Relaxed structures: BeB12C2

In BeB12C2, every Be atom was replaced by Ti, Zn or Ga. Each began in the structure of BeB12C2, and the atoms and the lattice relaxed within its symmetry.

BeB12C2 (R-3m), unstable to distortion according to a learned potential, relaxed in PBEsol (GPAW):
{"group": "R-3m", "cell": {"a": 5.583, "c": 12.318}, "sites": [["B", "18h", 0.0116, 0.5058, 0.3092], ["B", "18h", 0.1094, 0.2189, 0.8871], ["Be", "3b", 0, 0, 0.5], ["C", "6c", 0, 0, 0.3637]]}
